Relaxed structures: Sc2In2S

Films of Sc2In2S with (11-20) faces were cut to different thicknesses. Each has the bulk's composition, and bare surfaces. Indices refer to the conventional cell of the ordered crystal (R-3m). The in-plane lattice was held at the bulk's, and all atoms relaxed.

Sc2In2S (R-3m), relaxed in r2SCAN+SOC:
{"group": "R-3m", "cell": {"a": 3.527, "c": 31.427}, "sites": [["In", "6c", 0, 0, 0.4552], ["S", "3a", 0, 0, 0], ["Sc", "6c", 0, 0, 0.2856]]}

The (11-20) surface of Sc2In2S (R-3m), 3.5 Å film, relaxed in r2SCAN:
10
Lattice="10.6784 -0.0144 0 -1.1568 5.9983 0 0 0 14.7389" pbc="T T F"
S -0.578 2.999 6.284
In 4.017 0.504 7.007
Sc 1.315 1.577 7.039
Sc 8.206 4.407 7.039
In 5.505 5.48 7.007
Sc 8.785 1.408 7.7
In 6.083 2.481 7.732
In 3.438 3.503 7.732
Sc 0.737 4.576 7.7
S 0 0 8.455

The (11-20) surface of Sc2In2S (R-3m), 3.5 Å film, relaxed in PBEsol:
10
Lattice="10.6147 0.0036 0 -1.1399 5.9107 0 0 0 14.7389" pbc="T T F"
S -0.57 2.955 6.258
Sc 1.272 1.482 6.973
Sc 8.203 4.432 6.973
In 3.95 0.477 7.294
In 5.525 5.437 7.294
In 6.095 2.482 7.445
In 3.38 3.432 7.445
Sc 8.772 1.476 7.766
Sc 0.702 4.438 7.766
S 0 0 8.481

The (11-20) surface of Sc2In2S (R-3m), 3.5 Å film, relaxed in r2SCAN+SOC:
10
Lattice="10.6718 -0.0156 0 -1.1567 5.998 0 0 0 14.7389" pbc="T T F"
S -0.578 2.999 6.283
In 4.016 0.505 7.003
Sc 1.316 1.579 7.044
Sc 8.199 4.403 7.044
In 5.499 5.477 7.003
Sc 8.777 1.404 7.695
In 6.078 2.478 7.736
In 3.438 3.504 7.736
Sc 0.738 4.578 7.695
S 0 0 8.456

The (11-20) surface of Sc2In2S (R-3m), 5.2 Å film, relaxed in r2SCAN:
15
Lattice="10.6784 -0.0144 0 -1.1568 5.9983 0 0 0 16.4778" pbc="T T F"
S -0.578 2.999 6.252
In 6.772 0.145 6.557
In 2.749 5.839 6.557
Sc 1.401 1.545 6.707
Sc 8.121 4.439 6.707
S 0 0 8.239
Sc 8.898 1.735 8.239
In 6.122 2.63 8.239
In 3.399 3.354 8.239
Sc 0.624 4.249 8.239
Sc 1.401 1.545 9.771
Sc 8.121 4.439 9.771
In 6.772 0.145 9.921
In 2.749 5.839 9.921
S -0.578 2.999 10.226

The (11-20) surface of Sc2In2S (R-3m), 5.2 Å film, relaxed in PBEsol:
15
Lattice="10.6147 0.0036 0 -1.1399 5.9107 0 0 0 16.4778" pbc="T T F"
S -0.57 2.955 6.268
In 6.734 0.095 6.614
In 2.741 5.819 6.614
Sc 1.34 1.477 6.717
Sc 8.135 4.438 6.717
S 0 0 8.239
Sc 8.871 1.722 8.239
In 6.106 2.669 8.239
In 3.369 3.245 8.239
Sc 0.603 4.192 8.239
Sc 1.34 1.477 9.76
Sc 8.135 4.438 9.76
In 6.734 0.095 9.864
In 2.741 5.819 9.864
S -0.57 2.955 10.21

The (11-20) surface of Sc2In2S (R-3m), 5.2 Å film, relaxed in r2SCAN+SOC:
15
Lattice="10.6718 -0.0156 0 -1.1567 5.998 0 0 0 16.4778" pbc="T T F"
S -0.578 2.999 6.253
In 6.767 0.142 6.562
In 2.748 5.84 6.562
Sc 1.399 1.542 6.707
Sc 8.116 4.44 6.707
S 0 0 8.239
Sc 8.892 1.732 8.239
In 6.118 2.631 8.239
In 3.398 3.351 8.239
Sc 0.623 4.25 8.239
Sc 1.399 1.542 9.771
Sc 8.116 4.44 9.771
In 6.767 0.142 9.916
In 2.748 5.84 9.916
S -0.578 2.999 10.225

The (11-20) surface of Sc2In2S (R-3m), 7.0 Å film, relaxed in r2SCAN:
20
Lattice="10.6784 -0.0144 0 -1.1568 5.9983 0 0 0 18.2167" pbc="T T F"
S -0.578 2.999 6.227
Sc 1.327 1.434 6.655
Sc 8.195 4.55 6.655
In 6.743 0.107 6.807
In 2.778 5.877 6.807
S 0 0 8.171
Sc 8.893 1.73 8.192
Sc 0.628 4.254 8.192
In 3.339 2.875 8.271
In 6.183 3.109 8.271
In 6.761 0.11 9.945
In 2.761 5.874 9.945
Sc 1.207 1.255 10.025
S -0.578 2.999 10.046
Sc 8.315 4.729 10.025
In 3.357 2.878 11.409
In 6.165 3.106 11.409
Sc 8.773 1.551 11.561
Sc 0.749 4.433 11.561
S 0 0 11.99

The (11-20) surface of Sc2In2S (R-3m), 7.0 Å film, relaxed in PBEsol:
20
Lattice="10.6147 0.0036 0 -1.1399 5.9107 0 0 0 18.2167" pbc="T T F"
S -0.57 2.955 6.246
Sc 1.295 1.384 6.666
Sc 8.179 4.53 6.666
In 6.701 0.119 6.857
In 2.774 5.796 6.857
S 0 0 8.205
Sc 8.851 1.726 8.193
Sc 0.623 4.188 8.193
In 3.32 2.819 8.257
In 6.155 3.096 8.257
In 6.725 0.14 9.96
Sc 1.193 1.233 10.023
S -0.57 2.955 10.011
Sc 8.281 4.681 10.023
In 2.75 5.774 9.96
In 3.344 2.84 11.36
In 6.131 3.074 11.36
Sc 8.749 1.575 11.55
Sc 0.726 4.339 11.55
S 0 0 11.97

The (11-20) surface of Sc2In2S (R-3m), 7.0 Å film, relaxed in r2SCAN+SOC:
20
Lattice="10.6718 -0.0156 0 -1.1567 5.998 0 0 0 18.2167" pbc="T T F"
S -0.578 2.999 6.226
Sc 1.328 1.434 6.654
Sc 8.187 4.549 6.654
In 6.739 0.105 6.81
In 2.776 5.877 6.81
S 0 0 8.169
Sc 8.888 1.73 8.192
Sc 0.627 4.253 8.192
In 3.337 2.875 8.27
In 6.179 3.107 8.27
In 6.757 0.108 9.947
In 2.758 5.874 9.947
Sc 1.205 1.254 10.025
S -0.578 2.999 10.048
Sc 8.31 4.729 10.025
In 3.354 2.878 11.407
In 6.161 3.104 11.407
Sc 8.766 1.55 11.562
Sc 0.749 4.433 11.562
S 0 0 11.991

The (11-20) surface of Sc2In2S (R-3m), 8.7 Å film, relaxed in r2SCAN:
25
Lattice="10.6784 -0.0144 0 -1.1568 5.9983 0 0 0 19.9555" pbc="T T F"
S -0.578 2.999 6.237
Sc 1.376 1.477 6.68
Sc 8.146 4.506 6.68
In 6.742 0.128 6.891
In 2.779 5.856 6.891
S 0 0 8.14
Sc 8.888 1.728 8.181
Sc 0.633 4.256 8.181
In 3.344 2.95 8.362
In 6.177 3.034 8.362
In 6.766 0.297 9.978
Sc 1.249 1.278 9.978
S -0.578 2.999 9.978
Sc 8.272 4.706 9.978
In 2.756 5.687 9.978
In 3.344 2.95 11.594
In 6.177 3.034 11.594
S 0 0 11.816
Sc 8.888 1.728 11.774
Sc 0.633 4.256 11.774
In 6.742 0.128 13.065
In 2.779 5.856 13.065
Sc 1.376 1.477 13.275
Sc 8.146 4.506 13.275
S -0.578 2.999 13.719

The (11-20) surface of Sc2In2S (R-3m), 8.7 Å film, relaxed in PBEsol:
25
Lattice="10.6147 0.0036 0 -1.1399 5.9107 0 0 0 19.9555" pbc="T T F"
S -0.57 2.955 6.26
Sc 1.34 1.432 6.696
Sc 8.135 4.482 6.696
In 6.704 0.125 6.944
In 2.771 5.789 6.944
S 0 0 8.174
Sc 8.852 1.726 8.189
Sc 0.622 4.188 8.189
In 3.325 2.869 8.374
In 6.15 3.046 8.374
In 6.734 0.311 9.978
Sc 1.23 1.252 9.978
S -0.57 2.955 9.978
Sc 8.245 4.662 9.978
In 2.741 5.603 9.978
In 3.325 2.869 11.581
In 6.15 3.046 11.581
S 0 0 11.782
Sc 8.852 1.726 11.767
Sc 0.622 4.188 11.767
In 6.704 0.125 13.012
In 2.771 5.789 13.012
Sc 1.34 1.432 13.26
Sc 8.135 4.482 13.26
S -0.57 2.955 13.696

The (11-20) surface of Sc2In2S (R-3m), 8.7 Å film, relaxed in r2SCAN+SOC:
25
Lattice="10.6718 -0.0156 0 -1.1567 5.998 0 0 0 19.9555" pbc="T T F"
S -0.578 2.999 6.233
Sc 1.377 1.478 6.678
Sc 8.138 4.504 6.678
In 6.738 0.129 6.89
In 2.777 5.853 6.89
S 0 0 8.138
Sc 8.882 1.728 8.179
Sc 0.633 4.255 8.179
In 3.343 2.951 8.363
In 6.172 3.032 8.363
In 6.761 0.299 9.978
Sc 1.249 1.277 9.978
S -0.578 2.999 9.978
Sc 8.266 4.706 9.978
In 2.754 5.683 9.978
In 3.343 2.951 11.593
In 6.172 3.032 11.593
S 0 0 11.818
Sc 8.882 1.728 11.776
Sc 0.633 4.255 11.776
In 6.738 0.129 13.066
In 2.777 5.853 13.066
Sc 1.377 1.478 13.277
Sc 8.138 4.504 13.277
S -0.578 2.999 13.722
